Relaxed structures: Cs2AuInI6

In Cs2AuInI6, every In atom was replaced by Al, Ga, Y or Bi. Each began in the structure of Cs2AuInI6, and the atoms and the lattice relaxed within its symmetry.

Cs2AuInI6 (P4/mmm), unstable to distortion according to a learned potential, relaxed in r2SCAN (VASP):
{"group": "P4/mmm", "cell": {"a": 5.91, "c": 12.014}, "sites": [["Au", "1b", 0, 0, 0.5], ["Cs", "2h", 0.5, 0.5, 0.2656], ["I", "2e", 0, 0.5, 0.5], ["I", "2f", 0, 0.5, 0], ["I", "2g", 0, 0, 0.2416], ["In", "1a", 0, 0, 0]]}

Cs2AuAlI6 (P4/mmm), unstable to distortion according to a learned potential, relaxed in r2SCAN (VASP):
{"group": "P4/mmm", "cell": {"a": 5.767, "c": 11.961}, "sites": [["Al", "1a", 0, 0, 0], ["Au", "1b", 0, 0, 0.5], ["Cs", "2h", 0.5, 0.5, 0.2614], ["I", "2e", 0, 0.5, 0.5], ["I", "2f", 0, 0.5, 0], ["I", "2g", 0, 0, 0.2241]]}

Cs2AuGaI6 (P4/mmm), unstable to distortion according to a learned potential, relaxed in PBE (VASP):
{"group": "P4/mmm", "cell": {"a": 5.879, "c": 11.76}, "sites": [["Au", "1b", 0, 0, 0.5], ["Cs", "2h", 0.5, 0.5, 0.2538], ["Ga", "1a", 0, 0, 0], ["I", "2e", 0, 0.5, 0.5], ["I", "2f", 0, 0.5, 0], ["I", "2g", 0, 0, 0.2373]]}

Cs2AuYI6 (P4/mmm), unstable to distortion according to a learned potential, relaxed in PBE (VASP):
{"group": "P4/mmm", "cell": {"a": 5.945, "c": 13.571}, "sites": [["Au", "1b", 0, 0, 0.5], ["Cs", "2h", 0.5, 0.5, 0.3031], ["I", "2e", 0, 0.5, 0.5], ["I", "2f", 0, 0.5, 0], ["I", "2g", 0, 0, 0.2212], ["Y", "1a", 0, 0, 0]]}

Cs2AuBiI6 (P4/mmm), unstable to distortion according to a learned potential, relaxed in PBE (VASP):
{"group": "P4/mmm", "cell": {"a": 6.059, "c": 12.652}, "sites": [["Au", "1b", 0, 0, 0.5], ["Bi", "1a", 0, 0, 0], ["Cs", "2h", 0.5, 0.5, 0.2888], ["I", "2e", 0, 0.5, 0.5], ["I", "2f", 0, 0.5, 0], ["I", "2g", 0, 0, 0.2457]]}

Cs2AuBiI6 (P4/mmm), held on the lattice of Cs2AuInI6, relaxed in r2SCAN (VASP):
{"group": "P4/mmm", "cell": {"a": 5.91, "c": 12.015}, "sites": [["Au", "1b", 0, 0, 0.5], ["Bi", "1a", 0, 0, 0], ["Cs", "2h", 0.5, 0.5, 0.279], ["I", "2e", 0, 0.5, 0.5], ["I", "2f", 0, 0.5, 0], ["I", "2g", 0, 0, 0.2524]]}

Cs2AuBiI6 (P4/mmm), held on the lattice of Cs2AuInI6, relaxed in PBE (VASP):
{"group": "P4/mmm", "cell": {"a": 5.978, "c": 12.076}, "sites": [["Au", "1b", 0, 0, 0.5], ["Bi", "1a", 0, 0, 0], ["Cs", "2h", 0.5, 0.5, 0.2813], ["I", "2e", 0, 0.5, 0.5], ["I", "2f", 0, 0.5, 0], ["I", "2g", 0, 0, 0.253]]}
